Relaxed structures: Fe3Ga

In Fe3Ga, one Ga atom in 8 was replaced by Si, Ge or Sn. All runs used one cell of 32 atoms, in which the atoms and the lattice relaxed.

Si substituting for Ga in Fe3Ga (Pm-3m), 1 in 8, spin-polarized, relaxed in r2SCAN:
{"group": "Pm-3m", "cell": {"a": 7.264}, "sites": [["Fe", "12i", 0, 0.2478, 0.2478], ["Fe", "12j", 0.2493, 0.2493, 0.5], ["Ga", "1b", 0.5, 0.5, 0.5], ["Ga", "3c", 0, 0.5, 0.5], ["Ga", "3d", 0, 0, 0.5], ["Si", "1a", 0, 0, 0]]}

Si substituting for Ga in Fe3Ga (Pm-3m), 1 in 8, spin-polarized, relaxed in PBEsol:
{"group": "Pm-3m", "cell": {"a": 7.182}, "sites": [["Fe", "12i", 0, 0.2478, 0.2478], ["Fe", "12j", 0.2494, 0.2494, 0.5], ["Ga", "1b", 0.5, 0.5, 0.5], ["Ga", "3c", 0, 0.5, 0.5], ["Ga", "3d", 0, 0, 0.5], ["Si", "1a", 0, 0, 0]]}

Ge substituting for Ga in Fe3Ga (Pm-3m), 1 in 8, spin-polarized, relaxed in r2SCAN:
{"group": "Pm-3m", "cell": {"a": 7.279}, "sites": [["Fe", "12i", 0, 0.2501, 0.2501], ["Fe", "12j", 0.2498, 0.2498, 0.5], ["Ga", "1b", 0.5, 0.5, 0.5], ["Ga", "3c", 0, 0.5, 0.5], ["Ga", "3d", 0, 0, 0.5], ["Ge", "1a", 0, 0, 0]]}

Ge substituting for Ga in Fe3Ga (Pm-3m), 1 in 8, spin-polarized, relaxed in PBEsol:
{"group": "Pm-3m", "cell": {"a": 7.197}, "sites": [["Fe", "12i", 0, 0.2499, 0.2499], ["Fe", "12j", 0.2498, 0.2498, 0.5], ["Ga", "1b", 0.5, 0.5, 0.5], ["Ga", "3c", 0, 0.5, 0.5], ["Ga", "3d", 0, 0, 0.5], ["Ge", "1a", 0, 0, 0]]}

Sn substituting for Ga in Fe3Ga (Pm-3m), 1 in 8, spin-polarized, relaxed in r2SCAN:
{"group": "Pm-3m", "cell": {"a": 7.327}, "sites": [["Fe", "12i", 0, 0.2554, 0.2554], ["Fe", "12j", 0.2512, 0.2512, 0.5], ["Ga", "1b", 0.5, 0.5, 0.5], ["Ga", "3c", 0, 0.5, 0.5], ["Ga", "3d", 0, 0, 0.5], ["Sn", "1a", 0, 0, 0]]}

Sn substituting for Ga in Fe3Ga (Pm-3m), 1 in 8, spin-polarized, relaxed in PBEsol:
{"group": "Pm-3m", "cell": {"a": 7.239}, "sites": [["Fe", "12i", 0, 0.2552, 0.2552], ["Fe", "12j", 0.2511, 0.2511, 0.5], ["Ga", "1b", 0.5, 0.5, 0.5], ["Ga", "3c", 0, 0.5, 0.5], ["Ga", "3d", 0, 0, 0.5], ["Sn", "1a", 0, 0, 0]]}
